Relaxed structures: NaBiW2O8

In NaBiW2O8, every Bi atom was replaced by Sc, Y or Sb. Each began in the structure of NaBiW2O8, and the atoms and the lattice relaxed within its symmetry.

NaBiW2O8 (I-4), relaxed in HSE06 (our DFT code):
{"group": "I-4", "cell": {"a": 5.291, "c": 11.462}, "sites": [["Bi", "2d", 0, 0.5, 0.75], ["Na", "2a", 0, 0, 0], ["O", "8g", 0.1448, 0.2379, 0.5872], ["O", "8g", 0.156, 0.7386, 0.1674], ["W", "2b", 0, 0, 0.5], ["W", "2c", 0, 0.5, 0.25]]}

NaBiW2O8 (I-4), relaxed in MS-B86bl (VASP):
{"group": "I-4", "cell": {"a": 5.347, "c": 11.64}, "sites": [["Bi", "2d", 0, 0.5, 0.75], ["Na", "2a", 0, 0, 0], ["O", "8g", 0.1428, 0.2398, 0.5869], ["O", "8g", 0.1549, 0.74, 0.1676], ["W", "2b", 0, 0, 0.5], ["W", "2c", 0, 0.5, 0.25]]}

NaBiW2O8 (I-4), relaxed in r2SCAN0 (our DFT code):
{"group": "I-4", "cell": {"a": 5.252, "c": 11.329}, "sites": [["Bi", "2d", 0, 0.5, 0.75], ["Na", "2a", 0, 0, 0], ["O", "8g", 0.1489, 0.2371, 0.5877], ["O", "8g", 0.1575, 0.7384, 0.1663], ["W", "2b", 0, 0, 0.5], ["W", "2c", 0, 0.5, 0.25]]}

NaScW2O8 (I-4), unstable to distortion according to a learned potential, relaxed in HSE06 (our DFT code):
{"group": "I-4", "cell": {"a": 5.064, "c": 10.956}, "sites": [["Na", "2a", 0, 0, 0], ["O", "8g", 0.1515, 0.2482, 0.5922], ["O", "8g", 0.1772, 0.7478, 0.1684], ["Sc", "2d", 0, 0.5, 0.75], ["W", "2b", 0, 0, 0.5], ["W", "2c", 0, 0.5, 0.25]]}

NaScW2O8 (I-4), unstable to distortion according to a learned potential, relaxed in PBEsol (our DFT code):
{"group": "I-4", "cell": {"a": 5.045, "c": 10.838}, "sites": [["Na", "2a", 0, 0, 0], ["O", "8g", 0.1565, 0.249, 0.5938], ["O", "8g", 0.1812, 0.7481, 0.1662], ["Sc", "2d", 0, 0.5, 0.75], ["W", "2b", 0, 0, 0.5], ["W", "2c", 0, 0.5, 0.25]]}

NaScW2O8 (I-4), unstable to distortion according to a learned potential, relaxed in r2SCAN (our DFT code):
{"group": "I-4", "cell": {"a": 5.053, "c": 10.914}, "sites": [["Na", "2a", 0, 0, 0], ["O", "8g", 0.1554, 0.2486, 0.5927], ["O", "8g", 0.1788, 0.7489, 0.1673], ["Sc", "2d", 0, 0.5, 0.75], ["W", "2b", 0, 0, 0.5], ["W", "2c", 0, 0.5, 0.25]]}

NaScW2O8 (I-4), unstable to distortion according to a learned potential, relaxed in MS-B86bl (VASP):
{"group": "I-4", "cell": {"a": 5.131, "c": 11.133}, "sites": [["Na", "2a", 0, 0, 0], ["O", "8g", 0.1485, 0.2494, 0.5919], ["O", "8g", 0.1748, 0.7491, 0.1688], ["Sc", "2d", 0, 0.5, 0.75], ["W", "2b", 0, 0, 0.5], ["W", "2c", 0, 0.5, 0.25]]}

NaScW2O8 (I-4), unstable to distortion according to a learned potential, relaxed in r2SCAN0 (our DFT code):
{"group": "I-4", "cell": {"a": 5.027, "c": 10.846}, "sites": [["Na", "2a", 0, 0, 0], ["O", "8g", 0.1552, 0.2476, 0.5926], ["O", "8g", 0.1786, 0.7476, 0.1674], ["Sc", "2d", 0, 0.5, 0.75], ["W", "2b", 0, 0, 0.5], ["W", "2c", 0, 0.5, 0.25]]}

NaYW2O8 (I-4), relaxed in PBEsol (our DFT code):
{"group": "I-4", "cell": {"a": 5.185, "c": 11.134}, "sites": [["Na", "2a", 0, 0, 0], ["O", "8g", 0.1507, 0.2428, 0.5908], ["O", "8g", 0.1674, 0.7424, 0.1657], ["W", "2b", 0, 0, 0.5], ["W", "2c", 0, 0.5, 0.25], ["Y", "2d", 0, 0.5, 0.75]]}

NaYW2O8 (I-4), relaxed in r2SCAN (our DFT code):
{"group": "I-4", "cell": {"a": 5.199, "c": 11.202}, "sites": [["Na", "2a", 0, 0, 0], ["O", "8g", 0.1493, 0.2423, 0.5899], ["O", "8g", 0.1647, 0.7427, 0.1665], ["W", "2b", 0, 0, 0.5], ["W", "2c", 0, 0.5, 0.25], ["Y", "2d", 0, 0.5, 0.75]]}

NaYW2O8 (I-4), relaxed in MS-B86bl (VASP):
{"group": "I-4", "cell": {"a": 5.275, "c": 11.419}, "sites": [["Na", "2a", 0, 0, 0], ["O", "8g", 0.1416, 0.2439, 0.5893], ["O", "8g", 0.1616, 0.7434, 0.1682], ["W", "2b", 0, 0, 0.5], ["W", "2c", 0, 0.5, 0.25], ["Y", "2d", 0, 0.5, 0.75]]}

NaYW2O8 (I-4), relaxed in r2SCAN0 (our DFT code):
{"group": "I-4", "cell": {"a": 5.176, "c": 11.135}, "sites": [["Na", "2a", 0, 0, 0], ["O", "8g", 0.149, 0.2411, 0.5898], ["O", "8g", 0.1646, 0.7414, 0.1667], ["W", "2b", 0, 0, 0.5], ["W", "2c", 0, 0.5, 0.25], ["Y", "2d", 0, 0.5, 0.75]]}

NaSbW2O8 (I-4), unstable to distortion according to a learned potential, relaxed in PBEsol (our DFT code) (doubtful: two programs disagree under PBEsol):
{"group": "I-4", "cell": {"a": 5.209, "c": 11.192}, "sites": [["Na", "2a", 0, 0, 0], ["O", "8g", 0.1536, 0.241, 0.5899], ["O", "8g", 0.1661, 0.7406, 0.1649], ["Sb", "2d", 0, 0.5, 0.75], ["W", "2b", 0, 0, 0.5], ["W", "2c", 0, 0.5, 0.25]]}

NaSbW2O8 (I-4), unstable to distortion according to a learned potential, relaxed in r2SCAN (our DFT code) (doubtful: two programs disagree under PBEsol):
{"group": "I-4", "cell": {"a": 5.216, "c": 11.254}, "sites": [["Na", "2a", 0, 0, 0], ["O", "8g", 0.1517, 0.2411, 0.5891], ["O", "8g", 0.1635, 0.7414, 0.1658], ["Sb", "2d", 0, 0.5, 0.75], ["W", "2b", 0, 0, 0.5], ["W", "2c", 0, 0.5, 0.25]]}

NaSbW2O8 (I-4), unstable to distortion according to a learned potential, relaxed in MS-B86bl (VASP):
{"group": "I-4", "cell": {"a": 5.279, "c": 11.464}, "sites": [["Na", "2a", 0, 0, 0], ["O", "8g", 0.1454, 0.2429, 0.5885], ["O", "8g", 0.1617, 0.7422, 0.1674], ["Sb", "2d", 0, 0.5, 0.75], ["W", "2b", 0, 0, 0.5], ["W", "2c", 0, 0.5, 0.25]]}

NaSbW2O8 (I-4), unstable to distortion according to a learned potential, relaxed in r2SCAN0 (our DFT code):
{"group": "I-4", "cell": {"a": 5.191, "c": 11.185}, "sites": [["Na", "2a", 0, 0, 0], ["O", "8g", 0.1508, 0.2401, 0.5891], ["O", "8g", 0.1635, 0.7403, 0.1661], ["Sb", "2d", 0, 0.5, 0.75], ["W", "2b", 0, 0, 0.5], ["W", "2c", 0, 0.5, 0.25]]}

NaYW2O8 (I-4), held on the lattice of NaBiW2O8, relaxed in HSE06 (our DFT code):
{"group": "I-4", "cell": {"a": 5.291, "c": 11.463}, "sites": [["Na", "2a", 0, 0, 0], ["O", "8g", 0.1356, 0.242, 0.5886], ["O", "8g", 0.1598, 0.7405, 0.1699], ["W", "2b", 0, 0, 0.5], ["W", "2c", 0, 0.5, 0.25], ["Y", "2d", 0, 0.5, 0.75]]}

NaYW2O8 (I-4), held on the lattice of NaBiW2O8, relaxed in PBEsol (our DFT code):
{"group": "I-4", "cell": {"a": 5.27, "c": 11.347}, "sites": [["Na", "2a", 0, 0, 0], ["O", "8g", 0.1404, 0.243, 0.5899], ["O", "8g", 0.1634, 0.7413, 0.1681], ["W", "2b", 0, 0, 0.5], ["W", "2c", 0, 0.5, 0.25], ["Y", "2d", 0, 0.5, 0.75]]}

NaYW2O8 (I-4), held on the lattice of NaBiW2O8, relaxed in r2SCAN (our DFT code):
{"group": "I-4", "cell": {"a": 5.277, "c": 11.404}, "sites": [["Na", "2a", 0, 0, 0], ["O", "8g", 0.1404, 0.2422, 0.5891], ["O", "8g", 0.1614, 0.7415, 0.1687], ["W", "2b", 0, 0, 0.5], ["W", "2c", 0, 0.5, 0.25], ["Y", "2d", 0, 0.5, 0.75]]}

NaYW2O8 (I-4), held on the lattice of NaBiW2O8, relaxed in MS-B86bl (VASP):
{"group": "I-4", "cell": {"a": 5.347, "c": 11.639}, "sites": [["Na", "2a", 0, 0, 0], ["O", "8g", 0.133, 0.2437, 0.5884], ["O", "8g", 0.1585, 0.7424, 0.1705], ["W", "2b", 0, 0, 0.5], ["W", "2c", 0, 0.5, 0.25], ["Y", "2d", 0, 0.5, 0.75]]}

NaYW2O8 (I-4), held on the lattice of NaBiW2O8, relaxed in r2SCAN0 (our DFT code):
{"group": "I-4", "cell": {"a": 5.252, "c": 11.332}, "sites": [["Na", "2a", 0, 0, 0], ["O", "8g", 0.1404, 0.241, 0.589], ["O", "8g", 0.1613, 0.7402, 0.1688], ["W", "2b", 0, 0, 0.5], ["W", "2c", 0, 0.5, 0.25], ["Y", "2d", 0, 0.5, 0.75]]}
